Relaxed structures: ZrTiSnSe6

The amount of I in a sheet of ZrTiSnSe6 was varied, by putting it in place of one Se atom (next to 2 Sn and 1 Ti) in cells of 27, 18 and 9 atoms. In each cell the atoms and the in-plane lattice relaxed.

A sheet of ZrTiSnSe6, relaxed in PBEsol:
9
Lattice="3.691 0 0 -1.8455 9.6743 0 0 0 16.2262" pbc="T T F"
Se 1.845 7.518 6.424
Se 1.845 1.241 6.715
Se 0 4.051 6.695
Zr 0 6.355 7.905
Sn 0 0.025 8.196
Ti 1.845 3.317 8.37
Se 1.845 5.434 9.642
Se 0 8.477 9.69
Se 0 2.28 9.778

I substituting for Se (next to 2 Sn and 1 Ti) in a sheet of ZrTiSnSe6, 5.56% I, relaxed in PBEsol:
27
Lattice="-5.5336 -9.7714 0 11.0672 0 0 0 0 16.2262" pbc="T T F"
I -3.689 -8.524 6.269
Se 0.002 -2.221 6.498
Se 3.687 -2.221 6.498
Se 1.845 -5.646 6.628
Se -1.821 -5.528 6.633
Se 5.51 -5.528 6.633
Se 7.378 -2.115 6.595
Se 0.042 -8.544 6.736
Se 3.647 -8.544 6.736
Zr 1.845 -3.423 8.007
Zr -1.838 -3.312 8.034
Zr 5.527 -3.312 8.034
Ti 7.378 -6.302 8.201
Sn 3.792 -0.067 8.225
Sn 10.965 -0.067 8.225
Ti -0.024 -6.411 8.268
Ti 3.713 -6.411 8.268
Sn 1.845 -9.687 8.372
Se -1.904 -7.494 9.596
Se 5.593 -7.494 9.596
Se 1.845 -1.188 9.645
Se 0.003 -4.365 9.712
Se 3.686 -4.365 9.712
Se 7.378 -4.39 9.695
Se 1.845 -7.388 9.766
Se 5.537 -1.239 9.833
Se 9.22 -1.239 9.833

I substituting for Se (next to 2 Sn and 1 Ti) in a sheet of ZrTiSnSe6, 8.33% I, relaxed in PBEsol:
18
Lattice="1.8467 9.7987 0 -7.3941 0.0014 0 0 0 16.2262" pbc="T T F"
I -5.539 1.252 6.327
Se -3.674 4.281 6.582
Se 0.009 4.279 6.602
Se -5.567 7.598 6.581
Se -1.85 7.623 6.589
Se -1.852 1.212 6.724
Ti -1.864 3.402 8.131
Zr -3.689 6.423 8.074
Zr -0.019 6.45 8.092
Ti -5.577 3.452 8.221
Sn 1.775 9.741 8.299
Sn -1.76 9.763 8.334
Se -3.72 2.338 9.59
Se 0.051 2.328 9.589
Se -1.873 5.334 9.727
Se -5.552 5.394 9.728
Se -3.691 8.603 9.756
Se 0.012 8.525 9.883

I substituting for Se (next to 2 Sn and 1 Ti) in a sheet of ZrTiSnSe6, 16.7% I, relaxed in PBEsol:
9
Lattice="3.7305 0 0 -1.8653 9.9138 0 0 0 16.2262" pbc="T T F"
I 1.865 1.286 6.365
Se 0 4.421 6.571
Se 1.865 7.682 6.67
Ti 1.865 3.52 8.112
Zr 0 6.502 8.166
Sn 1.865 9.78 8.409
Se 0 2.376 9.461
Se 1.865 5.383 9.754
Se 0 8.619 9.907
